Relaxed structures: WMoS3Te

In a sheet of WMoS3Te, a fraction x of the S atoms was replaced by Se. Every composition used one cell of 6 atoms with 3 of these sites, and the atoms and the in-plane lattice relaxed.

A sheet of WMoS3Te, relaxed in PBEsol (VASP):
6
Lattice="3.2344 0 0 0 5.5525 0 0 0 16.5104" pbc="T T F"
Te 0 3.224 6.505
S 1.617 0.443 6.908
Mo 0 5.102 8.435
W 1.617 2.254 8.453
S 0 3.219 9.938
S 1.617 0.429 9.997

A sheet of WMoSeS2Te, relaxed in PBEsol (VASP):
6
Lattice="3.2639 0 0 0 5.6319 0 0 0 16.5701" pbc="T T F"
Te 0 3.267 6.591
Se 1.632 0.447 6.818
W 1.632 2.299 8.522
Mo 0 5.163 8.5
S 1.632 0.44 10.028
S 0 3.266 9.999

A sheet of WMoSe2STe, relaxed in PBEsol (VASP):
6
Lattice="3.2987 0 0 0 5.6908 0 0 0 16.6245" pbc="T T F"
Te 0 3.303 6.629
Se 1.649 0.448 6.816
W 1.649 2.301 8.521
Mo 0 5.238 8.501
S 1.649 0.441 10.015
Se 0 3.306 10.152

A sheet of WMoSe3Te, relaxed in PBEsol (VASP):
6
Lattice="3.3296 0 0 0 5.7483 0 0 0 16.6789" pbc="T T F"
Te 0 3.337 6.627
Se 1.665 0.454 6.854
W 1.665 2.344 8.515
Mo 0 5.273 8.504
Se 0 3.336 10.135
Se 1.665 0.446 10.173
